Crystal record: ZnCd4SeTe4 (Imm2)

This crystal was modelled from MgHg4SeTe4 (Imm2; itself made from MgHg4Te5 by substitution) by replacing Hg by Cd, then replacing Mg by Zn.

The geometry is from HSE06 (our DFT code, 420 eV cutoff) under symmetry constraints. Values from r2SCAN (our DFT code) and the machine-learned potential PET-OMat-S follow a separate relaxation.

Computing times, on virtual CPUs of a shared AMD EPYC server
Method | k-points | One run
HSE06 (our DFT code) | 4×4×4 | 85 s on 4 CPUs
r2SCAN (our DFT code) | 6×6×6 | 3 min on 1 CPU
LAK (VASP) | 6×6×6 | not given
r2SCAN0 (VASP) | 3×3×3 | not given
PET-OMat-S | n/a | under 1 s on 1 CPU
One run is the wall time to compute the 10-atom cell from scratch, at fixed geometry with those k-points, plus any analysis of its bands, orbitals and charges, which differs between methods. Semilocal runs correct the energies, forces and stresses of HSE06 (our DFT code) for a coarse k-mesh, and a single run's time leaves them out.

Spin-orbit coupling is left out of the properties listed below, though the crystal holds Te. The HSE06 k-mesh is coarse, which can put its gap about 0.05 eV off.

The crystal is orthorhombic, Imm2 (No. 44), with a = 4.507 Å, b = 4.524 Å, c = 32.034 Å. Its sites are Zn 2a (0, 0, 0.5054); Se 2b (0, 1/2, 0.0441); Te 2b (0, 1/2, 0.2487), 2b (1/2, 0, 0.1428), 2b (0, 1/2, 0.4605), 2b (1/2, 0, 0.3546); Cd 2a (0, 0, 0.9073), 2a (0, 0, 0.3014), 2a (0, 0, 0.6954), 2a (0, 0, 0.0898). Zn has 2 Se at 2.57 and 2 Te at 2.68 Å.

Band gap (eV): HSE06 gives 1.45, r2SCAN gives 1.09
Formation energy (eV/atom): HSE06 gives −0.623, r2SCAN gives −0.589, PET-OMat-S gives −0.483
Volume per atom (Å³): HSE06 gives 32.66, r2SCAN gives 32.49, PET-OMat-S gives 33.57
Bulk modulus (GPa): PET-OMat-S gives 37
Harmonic-mean electron mass (m_e): r2SCAN gives 0.094
Harmonic-mean hole mass (m_e): r2SCAN gives 0.22

In HSE06 the gap is direct. r2SCAN0 typically makes a semiconductor's gap 0.7 eV too wide. The hybrid r2SCAN0 in the program VASP disagrees on the band gap, giving 2.37 eV. LDA in the program VASP disagrees on the band gap, giving 0.37 eV.

At 0 K, HSE06 finds no imaginary vibration at the zone centre.